Relaxed structures: Ir2Si3

In Ir2Si3, one Si atom in 18 (6-fold site) was replaced by Al, Ga or Ge. All runs used one cell of 30 atoms, in which the atoms and the lattice relaxed.

Al substituting for Si (6-fold site) in Ir2Si3 (P-3m1), 1 in 18, relaxed in PBE (VASP):
{"group": "P-31m", "cell": {"a": 7.034, "c": 10.407}, "sites": [["Al", "1a", 0, 0, 0], ["Ir", "6k", 0, 0.3327, 0.5874], ["Ir", "6k", 0, 0.3405, 0.0888], ["Si", "1b", 0, 0, 0.5], ["Si", "2c", "1/3", "2/3", 0], ["Si", "2d", "1/3", "2/3", 0.5], ["Si", "6k", 0, 0.3277, 0.8204], ["Si", "6k", 0, 0.3358, 0.3196]]}

Al substituting for Si (6-fold site) in Ir2Si3 (P-3m1), 1 in 18, relaxed in r2SCAN (VASP):
{"group": "P-31m", "cell": {"a": 6.993, "c": 10.311}, "sites": [["Al", "1a", 0, 0, 0], ["Ir", "6k", 0, 0.3327, 0.5873], ["Ir", "6k", 0, 0.3403, 0.0884], ["Si", "1b", 0, 0, 0.5], ["Si", "2c", "1/3", "2/3", 0], ["Si", "2d", "1/3", "2/3", 0.5], ["Si", "6k", 0, 0.3277, 0.8206], ["Si", "6k", 0, 0.3357, 0.3195]]}

Ga substituting for Si (6-fold site) in Ir2Si3 (P-3m1), 1 in 18, relaxed in PBE (VASP):
{"group": "P-31m", "cell": {"a": 7.029, "c": 10.455}, "sites": [["Ga", "1a", 0, 0, 0], ["Ir", "6k", 0, 0.3328, 0.5871], ["Ir", "6k", 0, 0.3421, 0.0905], ["Si", "1b", 0, 0, 0.5], ["Si", "2c", "1/3", "2/3", 0], ["Si", "2d", "1/3", "2/3", 0.5], ["Si", "6k", 0, 0.3309, 0.8189], ["Si", "6k", 0, 0.3346, 0.32]]}

Ga substituting for Si (6-fold site) in Ir2Si3 (P-3m1), 1 in 18, relaxed in r2SCAN (VASP):
{"group": "P-31m", "cell": {"a": 6.986, "c": 10.365}, "sites": [["Ga", "1a", 0, 0, 0], ["Ir", "6k", 0, 0.3329, 0.587], ["Ir", "6k", 0, 0.3415, 0.0901], ["Si", "1b", 0, 0, 0.5], ["Si", "2c", "1/3", "2/3", 0], ["Si", "2d", "1/3", "2/3", 0.5], ["Si", "6k", 0, 0.3311, 0.819], ["Si", "6k", 0, 0.3344, 0.3197]]}

Ge substituting for Si (6-fold site) in Ir2Si3 (P-3m1), 1 in 18, relaxed in PBE (VASP):
{"group": "P-31m", "cell": {"a": 7.05, "c": 10.424}, "sites": [["Ge", "1a", 0, 0, 0], ["Ir", "6k", 0, 0.333, 0.587], ["Ir", "6k", 0, 0.3403, 0.0898], ["Si", "1b", 0, 0, 0.5], ["Si", "2c", "1/3", "2/3", 0], ["Si", "2d", "1/3", "2/3", 0.5], ["Si", "6k", 0, 0.3336, 0.3207], ["Si", "6k", 0, 0.334, 0.8183]]}

Ge substituting for Si (6-fold site) in Ir2Si3 (P-3m1), 1 in 18, relaxed in r2SCAN (VASP):
{"group": "P-31m", "cell": {"a": 6.999, "c": 10.357}, "sites": [["Ge", "1a", 0, 0, 0], ["Ir", "6k", 0, 0.3331, 0.5871], ["Ir", "6k", 0, 0.3394, 0.0898], ["Si", "1b", 0, 0, 0.5], ["Si", "2c", "1/3", "2/3", 0], ["Si", "2d", "1/3", "2/3", 0.5], ["Si", "6k", 0, 0.3333, 0.3203], ["Si", "6k", 0, 0.3344, 0.8179]]}
